Relaxed structures: VCrFe

Films of VCrFe with (100) faces were cut to different thicknesses. Each has the bulk's composition, and bare surfaces. The in-plane lattice was held at the bulk's, and all atoms relaxed.

The (100) surface of VCrFe (P4/nmm), 5.7 Å film, spin-polarized, relaxed in PBEsol (VASP) (doubtful):
12
Lattice="2.8522 0 0 0 8.4693 0 0 0 17.28" pbc="T T F"
Cr 0 3.548 6.499
Fe 0 0.719 6.585
V 0 6.341 6.652
V 1.426 2.032 7.839
Fe 1.426 7.713 7.833
Cr 1.426 4.922 7.936
Cr 0 3.547 9.344
Fe 0 0.756 9.447
V 0 6.437 9.441
V 1.426 2.129 10.628
Fe 1.426 7.75 10.695
Cr 1.426 4.921 10.781

The (100) surface of VCrFe (P4/nmm), 7.1 Å film, spin-polarized, relaxed in PBEsol (VASP) (doubtful):
15
Lattice="2.8522 0 0 0 8.4693 0 0 0 18.7066" pbc="T T F"
Fe 0 0.638 6.551
Cr 0 3.566 6.591
V 0 6.445 6.574
V 1.426 2.073 7.882
Cr 1.426 4.939 7.916
Fe 1.426 7.736 7.902
Fe 0 0.735 9.353
Cr 0 3.56 9.353
V 0 6.397 9.353
V 1.426 2.073 10.825
Cr 1.426 4.939 10.79
Fe 1.426 7.736 10.804
Cr 0 3.566 12.116
V 0 6.445 12.133
Fe 0 0.638 12.156
